Relaxed structures: Zr3VIn2C2

Films of Zr3VIn2C2 with (11-20) faces were cut to different thicknesses. Each has the bulk's composition, and bare surfaces. Indices refer to the conventional cell of the ordered crystal (P3m1). The in-plane lattice was held at the bulk's, and all atoms relaxed.

The (11-20) surface of Zr3VIn2C2 (P3m1), 4.9 Å film, relaxed in r2SCAN:
24
Lattice="14.615 0 0 0 5.6983 0 0 0 16.2596" pbc="T T F"
Zr 7.496 0.823 6.495
In 2.589 1.214 6.493
Zr 5.166 2.925 6.51
Zr 14.529 3.005 6.485
In 10.197 2.558 6.558
C 6.345 4.722 6.602
C 13.387 4.837 6.687
V 12.374 0.782 6.981
Zr 0.211 0.08 8.13
C 6.33 1.852 8.13
C 13.52 2.022 8.13
Zr 7.629 3.748 8.13
In 2.535 3.874 8.13
V 12.424 3.897 8.13
In 9.989 5.511 8.13
Zr 5.024 5.662 8.13
V 12.374 0.782 9.279
C 13.387 4.837 9.573
In 10.197 2.558 9.702
Zr 5.166 2.925 9.749
C 6.345 4.722 9.658
Zr 7.496 0.823 9.765
In 2.589 1.214 9.767
Zr 14.529 3.005 9.775

The (11-20) surface of Zr3VIn2C2 (P3m1), 4.9 Å film, relaxed in PBEsol:
24
Lattice="14.5016 0 0 0 5.6471 0 0 0 16.2596" pbc="T T F"
Zr 7.453 0.831 6.53
In 2.566 1.172 6.519
Zr 5.113 2.89 6.544
Zr 14.441 2.972 6.517
In 10.116 2.568 6.573
C 6.298 4.681 6.605
C 13.28 4.784 6.691
V 12.268 0.777 6.985
Zr 0.196 0.08 8.13
C 6.281 1.84 8.13
C 13.392 2.004 8.13
Zr 7.569 3.718 8.13
In 2.522 3.849 8.13
V 12.32 3.852 8.13
In 9.914 5.461 8.13
Zr 4.992 5.613 8.13
V 12.268 0.777 9.275
C 13.28 4.784 9.569
Zr 7.453 0.831 9.73
In 2.566 1.172 9.741
In 10.116 2.568 9.686
Zr 5.113 2.89 9.716
Zr 14.441 2.972 9.742
C 6.298 4.681 9.654

The (11-20) surface of Zr3VIn2C2 (P3m1), 6.5 Å film, relaxed in r2SCAN:
32
Lattice="14.615 0 0 0 5.6983 0 0 0 17.8894" pbc="T T F"
Zr 5.198 2.943 6.41
Zr 14.418 2.935 6.439
Zr 7.544 0.792 6.494
In 2.565 1.255 6.648
C 6.301 4.761 6.587
In 10.21 2.604 6.658
C 13.336 4.804 6.756
V 12.385 0.743 6.949
In 2.575 3.921 7.87
C 6.321 1.88 8.023
Zr 5.045 0 8.137
C 13.486 1.976 8.123
Zr 7.587 3.784 8.138
In 10.075 5.51 8.088
Zr 0.178 0.05 8.156
V 12.456 3.83 8.297
V 12.456 0.981 9.593
Zr 0.178 2.899 9.733
Zr 7.587 0.935 9.752
In 10.075 2.661 9.801
Zr 5.045 2.849 9.752
C 13.486 4.825 9.767
C 6.321 4.729 9.867
In 2.575 1.072 10.019
V 12.385 3.592 10.941
C 13.336 1.955 11.133
In 2.565 4.104 11.242
In 10.21 5.453 11.231
C 6.301 1.912 11.303
Zr 7.544 3.641 11.396
Zr 5.198 0.094 11.479
Zr 14.418 0.086 11.45

The (11-20) surface of Zr3VIn2C2 (P3m1), 6.5 Å film, relaxed in PBEsol:
32
Lattice="14.5016 0 0 0 5.6471 0 0 0 17.8894" pbc="T T F"
Zr 5.152 2.906 6.449
Zr 7.491 0.803 6.524
Zr 14.314 2.901 6.463
C 6.259 4.717 6.597
In 2.546 1.226 6.684
In 10.134 2.598 6.684
C 13.226 4.753 6.765
V 12.293 0.752 6.948
In 2.552 3.885 7.887
C 6.279 1.863 8.044
C 13.367 1.956 8.136
Zr 7.532 3.753 8.145
In 9.997 5.469 8.079
Zr 0.166 0.049 8.166
Zr 5.012 5.641 8.15
V 12.351 3.785 8.295
V 12.351 0.962 9.594
Zr 7.532 0.93 9.744
Zr 5.012 2.818 9.739
Zr 0.166 2.873 9.723
In 9.997 2.646 9.811
C 6.279 4.687 9.846
C 13.367 4.78 9.754
In 2.552 1.061 10.003
V 12.293 3.575 10.942
C 13.226 1.93 11.124
In 2.546 4.05 11.205
In 10.134 5.422 11.205
C 6.259 1.893 11.292
Zr 5.152 0.082 11.44
Zr 14.314 0.077 11.427
Zr 7.491 3.626 11.366

The (11-20) surface of Zr3VIn2C2 (P3m1), 8.1 Å film, relaxed in r2SCAN:
40
Lattice="14.615 0 0 0 5.6983 0 0 0 19.5192" pbc="T T F"
Zr 5.209 2.947 6.381
Zr 7.557 0.825 6.47
In 2.555 1.203 6.54
Zr 14.362 2.921 6.462
C 6.377 4.741 6.56
In 10.213 2.615 6.653
C 13.235 4.78 6.795
V 12.371 0.796 7.03
In 2.553 3.916 7.75
C 6.306 1.895 8.014
Zr 5.053 5.684 8.047
Zr 0.148 0.062 8.085
Zr 7.608 3.777 8.102
C 13.474 1.998 8.209
In 10.061 5.571 8.178
V 12.429 3.842 8.301
In 2.618 0.807 9.76
Zr 7.537 0.955 9.76
V 12.506 0.965 9.76
In 10.143 2.745 9.76
Zr 5.045 2.843 9.76
Zr 0.202 2.892 9.76
C 6.3 4.731 9.76
C 13.52 4.784 9.76
V 12.429 3.842 11.218
C 13.474 1.998 11.31
In 10.061 5.571 11.341
Zr 0.148 0.062 11.434
Zr 7.608 3.777 11.417
C 6.306 1.895 11.505
Zr 5.053 5.684 11.472
In 2.553 3.916 11.769
V 12.371 0.796 12.49
C 13.235 4.78 12.724
In 10.213 2.615 12.867
Zr 7.557 0.825 13.049
In 2.555 1.203 12.979
C 6.377 4.741 12.96
Zr 5.209 2.947 13.138
Zr 14.362 2.921 13.057

The (11-20) surface of Zr3VIn2C2 (P3m1), 8.1 Å film, relaxed in PBEsol:
40
Lattice="14.5016 0 0 0 5.6471 0 0 0 19.5192" pbc="T T F"
Zr 5.161 2.908 6.432
Zr 7.51 0.831 6.523
Zr 14.26 2.893 6.501
In 2.537 1.175 6.58
C 6.324 4.7 6.579
In 10.136 2.621 6.673
C 13.143 4.741 6.805
V 12.264 0.79 7.042
In 2.537 3.866 7.806
C 6.261 1.876 8.045
Zr 0.144 0.062 8.105
Zr 7.552 3.745 8.113
Zr 5.014 5.63 8.064
C 13.355 1.969 8.224
In 9.984 5.521 8.183
V 12.33 3.8 8.312
In 2.598 0.826 9.76
Zr 7.482 0.943 9.76
V 12.399 0.951 9.76
In 10.058 2.726 9.76
Zr 5.011 2.816 9.76
Zr 0.193 2.865 9.76
C 6.256 4.688 9.76
C 13.412 4.747 9.76
V 12.33 3.8 11.207
C 13.355 1.969 11.295
In 9.984 5.521 11.336
Zr 0.144 0.062 11.414
Zr 7.552 3.745 11.406
C 6.261 1.876 11.475
Zr 5.014 5.63 11.455
In 2.537 3.866 11.714
V 12.264 0.79 12.478
C 13.143 4.741 12.715
In 10.136 2.621 12.846
In 2.537 1.175 12.939
C 6.324 4.7 12.94
Zr 7.51 0.831 12.996
Zr 14.26 2.893 13.019
Zr 5.161 2.908 13.087
